Relaxed structures: TiO2

Films of TiO2 with (001) faces were cut to different thicknesses. Each has the bulk's composition, and bare surfaces. The in-plane lattice was held at the bulk's, and all atoms relaxed.

The (001) surface of TiO2 (P42/mnm), 11.7 Å film, relaxed in LDA:
24
Lattice="4.548 0 0 0 4.548 0 0 0 23.2098" pbc="T T F"
O 3.569 0.979 6.407
O 0.979 3.569 6.407
Ti 2.274 2.274 6.791
Ti 0 0 7.586
O 1.354 1.354 7.978
O 3.194 3.194 7.978
O 3.639 0.909 9.351
O 0.909 3.639 9.351
Ti 2.274 2.274 9.636
Ti 0 0 10.64
O 1.367 1.367 10.91
O 3.181 3.181 10.91
O 3.641 0.907 12.3
O 0.907 3.641 12.3
Ti 2.274 2.274 12.569
Ti 0 0 13.574
O 1.365 1.365 13.858
O 3.183 3.183 13.858
O 3.628 0.92 15.232
O 0.92 3.628 15.232
Ti 2.274 2.274 15.624
Ti 0 0 16.419
O 1.295 1.295 16.803
O 3.253 3.253 16.803

The (001) surface of TiO2 (P42/mnm), 14.6 Å film, relaxed in LDA:
30
Lattice="4.548 0 0 0 4.548 0 0 0 26.1269" pbc="T T F"
O 3.571 0.977 6.405
O 0.977 3.571 6.405
Ti 2.274 2.274 6.775
Ti 0 0 7.59
O 1.356 1.356 7.967
O 3.192 3.192 7.967
O 3.641 0.907 9.35
O 0.907 3.641 9.35
Ti 2.274 2.274 9.609
Ti 0 0 10.659
O 1.371 1.371 10.894
O 3.177 3.177 10.894
O 3.647 0.901 12.301
O 0.901 3.647 12.301
Ti 2.274 2.274 12.508
Ti 0 0 13.619
O 1.373 1.373 13.826
O 3.175 3.175 13.826
O 3.645 0.903 15.233
O 0.903 3.645 15.233
Ti 2.274 2.274 15.468
Ti 0 0 16.518
O 1.367 1.367 16.776
O 3.181 3.181 16.776
O 3.63 0.918 18.16
O 0.918 3.63 18.16
Ti 2.274 2.274 18.537
Ti 0 0 19.352
O 1.297 1.297 19.722
O 3.251 3.251 19.722
